Relaxed structures: Mn5FeNi4

One point defect at a time was put into Mn5FeNi4: Fe-on-Mn antisite (8-fold site); Mn-on-Ni antisite. The perfect cell has 30 atoms. Its lattice was held, and the atoms relaxed.

Mn5FeNi4 (P4/m), spin-polarized, relaxed in r2SCAN:
{"group": "P4/m", "cell": {"a": 6.499, "c": 2.902}, "sites": [["Fe", "1b", 0, 0, 0.5], ["Mn", "1c", 0.5, 0.5, 0], ["Mn", "4j", 0.1002, 0.6982, 0], ["Ni", "4k", 0.2014, 0.4004, 0.5]]}

A neutral Fe-on-Mn antisite (8-fold site) in Mn5FeNi4 (P4/m), 30-atom cell, spin-polarized, relaxed in r2SCAN:
{"group": "P4/m", "cell": {"a": 6.499, "c": 8.706}, "sites": [["Fe", "1b", 0, 0, 0.5], ["Fe", "1c", 0.5, 0.5, 0], ["Fe", "2g", 0, 0, 0.1773], ["Mn", "2h", 0.5, 0.5, 0.3344], ["Mn", "4j", 0.0967, 0.703, 0], ["Mn", "8l", 0.0999, 0.6964, 0.333], ["Ni", "4k", 0.2019, 0.3996, 0.5], ["Ni", "8l", 0.2062, 0.4022, 0.1634]]}

A neutral Fe-on-Mn antisite (8-fold site) in Mn5FeNi4 (P4/m), 30-atom cell, spin-polarized, relaxed in PBEsol:
{"group": "P4/m", "cell": {"a": 6.34, "c": 8.676}, "sites": [["Fe", "1b", 0, 0, 0.5], ["Fe", "1c", 0.5, 0.5, 0], ["Fe", "2g", 0, 0, 0.1664], ["Mn", "2h", 0.5, 0.5, 0.3334], ["Mn", "4j", 0.0979, 0.704, 0], ["Mn", "8l", 0.0979, 0.7041, 0.3328], ["Ni", "4k", 0.1996, 0.4009, 0.5], ["Ni", "8l", 0.2023, 0.4012, 0.165]]}

A neutral Mn-on-Ni antisite in Mn5FeNi4 (P4/m), 30-atom cell, spin-polarized, relaxed in r2SCAN:
30
Lattice="6.4991 0 0 0 6.4991 0 0 0 8.7057" pbc="T T T"
Mn 4.567 5.862 0.005
Fe 0.057 0.119 1.451
Ni 3.871 1.308 1.451
Mn 1.238 2.492 1.451
Ni 5.214 3.901 1.451
Ni 2.615 5.18 1.451
Mn 3.274 3.262 2.911
Mn 0.643 4.592 2.92
Mn 4.567 5.862 2.897
Mn 1.973 0.588 2.954
Mn 5.787 1.933 2.956
Ni 1.313 2.602 4.336
Ni 3.89 1.306 4.369
Ni 5.191 3.916 4.357
Ni 2.613 5.175 4.362
Fe 6.495 0.005 4.506
Mn 1.985 0.669 5.804
Mn 5.844 2.007 5.804
Mn 3.246 3.241 5.804
Mn 0.674 4.501 5.804
Mn 4.503 5.838 5.804
Fe 6.495 0.005 7.102
Ni 3.89 1.306 7.239
Ni 2.613 5.175 7.246
Ni 1.313 2.602 7.272
Ni 5.191 3.916 7.25
Mn 1.973 0.588 8.653
Mn 5.787 1.933 8.652
Mn 3.274 3.262 8.696
Mn 0.643 4.592 8.688

A neutral Mn-on-Ni antisite in Mn5FeNi4 (P4/m), 30-atom cell, spin-polarized, relaxed in PBEsol (doubtful):
30
Lattice="6.3397 0 0 0 6.3397 0 0 0 8.6763" pbc="T T T"
Mn 1.873 0.62 0
Mn 5.71 1.877 0
Mn 3.169 3.166 0.005
Mn 0.627 4.465 0.008
Mn 4.47 5.715 0.003
Fe 0.002 0.008 1.446
Ni 3.793 1.262 1.446
Mn 1.253 2.518 1.446
Ni 5.077 3.798 1.446
Ni 2.544 5.074 1.446
Mn 1.873 0.62 2.892
Mn 5.71 1.877 2.892
Mn 3.169 3.166 2.887
Mn 0.627 4.465 2.884
Mn 4.47 5.715 2.889
Fe 0.001 0.009 4.331
Ni 3.795 1.263 4.335
Ni 1.263 2.544 4.331
Ni 5.077 3.798 4.336
Ni 2.547 5.076 4.334
Mn 1.871 0.626 5.784
Mn 5.716 1.881 5.784
Mn 3.169 3.169 5.784
Mn 0.63 4.468 5.784
Mn 4.467 5.717 5.784
Fe 0.001 0.009 7.237
Ni 3.795 1.263 7.233
Ni 1.263 2.544 7.237
Ni 5.077 3.798 7.233
Ni 2.547 5.076 7.235
